Relaxed structures: MgAl2CGe

In MgAl2CGe at 3 GPa, every Ge atom was replaced by Si or Sn. Each began in the structure of MgAl2CGe, and the atoms and the lattice relaxed at 3 GPa within its symmetry.

MgAl2CGe (P3m1), at 3 GPa, relaxed in PBEsol (Quantum ESPRESSO):
{"group": "P3m1", "cell": {"a": 3.7, "c": 6.247}, "sites": [["Al", "1a", 0, 0, 0.3961], ["Al", "1c", "2/3", "1/3", 0.67], ["C", "1a", 0, 0, 0.7257], ["Ge", "1c", "2/3", "1/3", 0.2314], ["Mg", "1b", "1/3", "2/3", 0.9768]]}

MgAl2CGe (P3m1), at 3 GPa, relaxed in TPSS (VASP):
{"group": "P3m1", "cell": {"a": 3.716, "c": 6.301}, "sites": [["Al", "1a", 0, 0, 0.3979], ["Al", "1c", "2/3", "1/3", 0.6678], ["C", "1a", 0, 0, 0.7259], ["Ge", "1c", "2/3", "1/3", 0.2322], ["Mg", "1b", "1/3", "2/3", 0.9762]]}

MgAl2CGe (P3m1), at 3 GPa, relaxed in LDA (CP2K):
{"group": "P3m1", "cell": {"a": 3.66, "c": 6.248}, "sites": [["Al", "1a", 0, 0, 0.3957], ["Al", "1c", "2/3", "1/3", 0.6689], ["C", "1a", 0, 0, 0.7195], ["Ge", "1c", "2/3", "1/3", 0.2344], ["Mg", "1b", "1/3", "2/3", 0.9815]]}

MgAl2CSi (P3m1), at 3 GPa, relaxed in r2SCAN (VASP):
{"group": "P3m1", "cell": {"a": 3.693, "c": 6.195}, "sites": [["Al", "1a", 0, 0, 0.3924], ["Al", "1c", "2/3", "1/3", 0.6655], ["C", "1a", 0, 0, 0.7249], ["Mg", "1b", "1/3", "2/3", 0.9794], ["Si", "1c", "2/3", "1/3", 0.2377]]}

MgAl2CSi (P3m1), at 3 GPa, relaxed in PBE (VASP):
{"group": "P3m1", "cell": {"a": 3.701, "c": 6.261}, "sites": [["Al", "1a", 0, 0, 0.3941], ["Al", "1c", "2/3", "1/3", 0.6673], ["C", "1a", 0, 0, 0.7251], ["Mg", "1b", "1/3", "2/3", 0.9779], ["Si", "1c", "2/3", "1/3", 0.2355]]}

MgAl2CSi (P3m1), at 3 GPa, relaxed in PBEsol (Quantum ESPRESSO):
{"group": "P3m1", "cell": {"a": 3.677, "c": 6.218}, "sites": [["Al", "1a", 0, 0, 0.3947], ["Al", "1c", "2/3", "1/3", 0.6674], ["C", "1a", 0, 0, 0.7267], ["Mg", "1b", "1/3", "2/3", 0.9765], ["Si", "1c", "2/3", "1/3", 0.2347]]}

MgAl2CSi (P3m1), at 3 GPa, relaxed in TPSS (VASP):
{"group": "P3m1", "cell": {"a": 3.69, "c": 6.255}, "sites": [["Al", "1a", 0, 0, 0.3949], ["Al", "1c", "2/3", "1/3", 0.6647], ["C", "1a", 0, 0, 0.7267], ["Mg", "1b", "1/3", "2/3", 0.9769], ["Si", "1c", "2/3", "1/3", 0.2368]]}

MgAl2CSi (P3m1), at 3 GPa, relaxed in LDA (CP2K):
{"group": "P3m1", "cell": {"a": 3.637, "c": 6.243}, "sites": [["Al", "1a", 0, 0, 0.3949], ["Al", "1c", "2/3", "1/3", 0.6663], ["C", "1a", 0, 0, 0.7197], ["Mg", "1b", "1/3", "2/3", 0.9817], ["Si", "1c", "2/3", "1/3", 0.2374]]}
